Cd7MgS7Se (R3m)

Cd7MgS7Se was modelled from Cd7HgS7Se (R3m; itself made from CdS by substitution) by replacing Hg by Mg.

The geometry is from r2SCAN (VASP, 450 eV cutoff) under symmetry constraints. Single-point runs followed with the hybrid HSE06 (VASP). Values from PBEsol (VASP) and the machine-learned potential SevenNet-l3i5 follow a separate relaxation.

Computing times, on virtual CPUs of a shared AMD EPYC server
Method | k-points | One run
r2SCAN (VASP) | 7×7×7 | 7.3 min on 16 CPUs
PBEsol (VASP) | 7×7×7 | 3.2 min on 8 CPUs
HSE06 (VASP) | 4×4×4 | 51 min on 16 CPUs
SevenNet-l3i5 | n/a | 1.5 s on 1 CPU
One run is the wall time to compute the 16-atom cell from scratch, at fixed geometry with those k-points, plus any analysis of its bands, orbitals and charges, which differs between methods. Semilocal runs correct the energies, forces and stresses of HSE06 (VASP) for a coarse k-mesh, and a single run's time leaves them out.

The formation energy's elemental references include the S8 molecule. The HSE06 k-mesh is coarse, which can put its gap about 0.05 eV off.

Trigonal, R3m (No. 160, hexagonal axes), with a = 4.166 Å, c = 81.508 Å
S 3a (0, 0, 0.0311), 3a (0, 0, 0.4060), 3a (0, 0, 0.7810), 3a (0, 0, 0.5312), 3a (0, 0, 0.9062), 3a (0, 0, 0.2811), 3a (0, 0, 0.6561)
Se 3a (0, 0, 0.1574)
Cd 3a (0, 0, 0.9998), 3a (0, 0, 0.3748), 3a (0, 0, 0.7498), 3a (0, 0, 0.1248), 3a (0, 0, 0.8750), 3a (0, 0, 0.2499), 3a (0, 0, 0.6248)
Mg 3a (0, 0, 0.5012)

Mg has 1 S at 2.44 and 3 Se at 2.55 Å.

Method | Band gap (eV) | Formation energy (eV/atom) | Volume per atom (Å³) | Bulk modulus (GPa)
r2SCAN | 1.65 | −0.884 | 25.52 | n/a
HSE06 | 2.24 | n/a | n/a | n/a
PBEsol | 1.12 | −0.697 | 24.94 | n/a
SevenNet-l3i5 | n/a | −0.725 | 26.30 | 52

In r2SCAN the gap is direct; the valence edge is mainly S p; the conduction edge is mainly Cd s and S s.

At 0 K, SevenNet-l3i5 finds no imaginary vibration in a supercell of 64 atoms.